Relaxed structures: Bi2RuFeO6

In Bi2RuFeO6, one Fe atom in 4 was replaced by Co, Ni or Pb. All runs used one cell of 40 atoms, in which the atoms and the lattice relaxed.

Co substituting for Fe in Bi2RuFeO6 (R3), 1 in 4, spin-polarized, not the ground state, relaxed in PBEsol:
{"group": "R3", "cell": {"a": 11.214, "c": 13.087}, "sites": [["Bi", "3a", 0, 0, 0.4881], ["Bi", "3a", 0, 0, 0.9847], ["Bi", "9b", 0.0016, 0.5008, 0.486], ["Bi", "9b", 0.1664, 0.3359, 0.3212], ["Co", "3a", 0, 0, 0.7182], ["Fe", "9b", 0.1669, 0.8319, 0.0568], ["O", "9b", 0.0076, 0.7158, 0.4594], ["O", "9b", 0.0077, 0.2152, 0.46], ["O", "9b", 0.0127, 0.7977, 0.9551], ["O", "9b", 0.0134, 0.2985, 0.9545], ["O", "9b", 0.0319, 0.8826, 0.6226], ["O", "9b", 0.0373, 0.157, 0.1228], ["O", "9b", 0.1748, 0.0461, 0.7883], ["O", "9b", 0.1771, 0.1295, 0.2874], ["Ru", "3a", 0, 0, 0.2185], ["Ru", "9b", 0.1668, 0.3337, 0.5547]]}

Ni substituting for Fe in Bi2RuFeO6 (R3), 1 in 4, spin-polarized, not the ground state, relaxed in PBEsol:
{"group": "R3", "cell": {"a": 11.227, "c": 13.226}, "sites": [["Bi", "3a", 0, 0, 0.4931], ["Bi", "3a", 0, 0, 0.9874], ["Bi", "9b", 0.0003, 0.499, 0.4885], ["Bi", "9b", 0.1665, 0.3368, 0.3215], ["Fe", "9b", 0.1674, 0.8316, 0.0567], ["Ni", "3a", 0, 0, 0.7236], ["O", "9b", 0.0036, 0.2127, 0.4624], ["O", "9b", 0.0105, 0.7152, 0.4559], ["O", "9b", 0.0109, 0.2953, 0.955], ["O", "9b", 0.0121, 0.7979, 0.952], ["O", "9b", 0.0317, 0.8771, 0.6214], ["O", "9b", 0.0415, 0.1578, 0.1231], ["O", "9b", 0.1772, 0.1278, 0.2878], ["O", "9b", 0.1809, 0.0463, 0.7881], ["Ru", "3a", 0, 0, 0.2185], ["Ru", "9b", 0.0004, 0.5004, 0.2186]]}

Pb substituting for Fe in Bi2RuFeO6 (R3), 1 in 4, spin-polarized, not the ground state, relaxed in PBEsol:
{"group": "R3", "cell": {"a": 11.397, "c": 13.32}, "sites": [["Bi", "3a", 0, 0, 0.5003], ["Bi", "3a", 0, 0, 0.9965], ["Bi", "9b", 0.1621, 0.3355, 0.3042], ["Bi", "9b", 0.1696, 0.8243, 0.8239], ["Fe", "9b", 0.1667, 0.8257, 0.0564], ["O", "9b", 0.0047, 0.7982, 0.9374], ["O", "9b", 0.0139, 0.2942, 0.9542], ["O", "9b", 0.0143, 0.7211, 0.4525], ["O", "9b", 0.0273, 0.8671, 0.6257], ["O", "9b", 0.0564, 0.1619, 0.1242], ["O", "9b", 0.142, 0.4494, 0.1555], ["O", "9b", 0.1541, 0.4437, 0.4424], ["O", "9b", 0.1761, 0.1152, 0.2913], ["Pb", "3a", 0, 0, 0.7563], ["Ru", "3a", 0, 0, 0.2198], ["Ru", "9b", 0.0083, 0.4987, 0.2132]]}
